Relaxed structures: Ta2O5

Films of Ta2O5 with (010) faces were cut to different thicknesses. Each has the bulk's composition, and bare surfaces. The in-plane lattice was held at the bulk's, and all atoms relaxed.

The (010) surface of Ta2O5 (Cmmm), 6.5 Å film, relaxed in vdW-DF-cx (SIESTA):
7
Lattice="3.8705 0 0 0 3.8501 0 0 0 17.8202" pbc="T T F"
O 0.015 1.925 6.642
O 1.95 0 6.682
Ta 0.015 0 7.027
O 0.015 0 8.91
Ta 0.015 0 10.793
O 1.95 0 11.138
O 0.015 1.925 11.178

The (010) surface of Ta2O5 (Cmmm), 13.0 Å film, relaxed in vdW-DF-cx (SIESTA):
14
Lattice="3.8705 0 0 0 3.8501 0 0 0 24.3277" pbc="T T F"
O 1.935 0 6.646
O 0 1.925 6.665
Ta 0.001 0 7.018
O 0.002 0 8.902
Ta 0.014 0 10.808
O 1.94 0 10.851
O 0.001 1.925 11.33
O 3.869 0 12.997
O 1.93 1.925 13.477
Ta 3.856 1.925 13.52
O 3.869 1.925 15.425
Ta 3.869 1.925 17.31
O 0 0 17.663
O 1.935 1.925 17.682

The (010) surface of Ta2O5 (Cmmm), 19.5 Å film, relaxed in vdW-DF-cx (SIESTA):
21
Lattice="3.8705 0 0 0 3.8501 0 0 0 30.8352" pbc="T T F"
O 1.947 0 6.64
O 0.012 1.925 6.658
Ta 0.013 0 7.012
O 0.012 0 8.896
Ta 0.044 0 10.8
O 1.953 0 10.846
O 0.006 1.925 11.318
O 3.87 0 12.996
O 1.921 1.925 13.458
Ta 3.824 1.925 13.51
O 3.864 1.925 15.418
Ta 3.824 1.925 17.325
O 1.921 1.925 17.377
O 3.87 0 17.839
O 0.006 1.925 19.518
Ta 0.044 0 20.035
O 1.953 0 19.989
O 0.012 0 21.94
Ta 0.013 0 23.824
O 1.947 0 24.195
O 0.012 1.925 24.177
